Crystal record: Ca2HfThBr12 (Pmm2)

This crystal was built from CaThBr6 (Pmma) by replacing 50% of the Th by Hf in an ordered pattern.

Our DFT code relaxed the cell in r2SCAN+D3(BJ), with our DFT code's soft PAW datasets, plane waves to 500 eV, Gaussian smearing of 0.02 eV. That geometry also served for the hybrid HSE06 (VASP). A copy was also relaxed with rVV10 (our DFT code).

Computing times, on virtual CPUs of a shared Intel Xeon (Granite Rapids) server
Method | k-points | One run
r2SCAN+D3(BJ) (our DFT code) | 3×6×2 | 2.2 min on 1 CPU
rVV10 (our DFT code) | 3×6×2 | 80 s on 1 CPU
r2SCAN+rVV10 (VASP) | 3×6×2 | not given
HSE06 (VASP) | 2×4×1 | not given
One run is the wall time to compute the 16-atom cell from scratch, at fixed geometry with those k-points, plus any analysis of its bands, orbitals and charges, which differs between methods.

Spin-orbit coupling is left out of the properties listed below, though the crystal holds Th. The formation energy's elemental references include the Br2 molecule.

data_Ca2HfThBr12
_symmetry_space_group_name_H-M 'Pmm2'
_symmetry_Int_Tables_number 25
_cell_length_a 3.967
_cell_length_b 9.027
_cell_length_c 12.675
_cell_angle_alpha 90
_cell_angle_beta 90
_cell_angle_gamma 90
loop_
_atom_site_label
_atom_site_fract_x
_atom_site_fract_y
_atom_site_fract_z
Ca1 0.5 0.5 0.7359
Ca2 0.5 0 0.2618
Br1 0 0.5 0.5768
Br2 0.5 0.3303 0.3476
Br3 0.5 0.5 0.0959
Br4 0.5 0 0.9235
Br5 0 0.3078 0.8535
Br6 0 0 0.4209
Br7 0 0.2037 0.1509
Br8 0.5 0.1817 0.6409
Hf1 0 0.5 0.2435
Th1 0 0 0.756

Property | Method and value
Band gap (eV) | r2SCAN+D3(BJ) gives 1.61, HSE06 gives 2.27, rVV10 gives 1.14
Formation energy (eV/atom) | r2SCAN+D3(BJ) gives −2.081, rVV10 gives −1.951
Volume per atom (Å³) | r2SCAN+D3(BJ) gives 28.37, rVV10 gives 28.73
Bulk modulus (GPa) | r2SCAN+D3(BJ) gives 24, rVV10 gives 27

In r2SCAN+D3(BJ) the gap is nearly direct.

At 0 K, rVV10 finds no imaginary vibration at the zone centre. Its r2SCAN+D3(BJ) energy of mixing from CaThBr6 and CaHfBr6 in the Pmma structure is +16 meV/atom.